Relaxed structures: TaZrN2

In TaZrN2 at 6 GPa, every N atom was replaced by C or P. Each began in the structure of TaZrN2, and the atoms and the lattice relaxed at 6 GPa within its symmetry.

TaZrC2 (P-6m2), at 6 GPa, relaxed in PBE (Quantum ESPRESSO):
{"group": "P-6m2", "cell": {"a": 3.753, "c": 4.517}, "sites": [["C", "1c", "1/3", "2/3", 0], ["C", "1f", "2/3", "1/3", 0.5], ["Ta", "1d", "1/3", "2/3", 0.5], ["Zr", "1e", "2/3", "1/3", 0]]}

TaZrP2 (P3m1), at 6 GPa, relaxed in PBE (Quantum ESPRESSO):
{"group": "P3m1", "cell": {"a": 3.519, "c": 7.645}, "sites": [["P", "1a", 0, 0, 0.8607], ["P", "1c", "2/3", "1/3", 0.343], ["Ta", "1c", "2/3", "1/3", 0.0329], ["Zr", "1a", 0, 0, 0.5333]]}
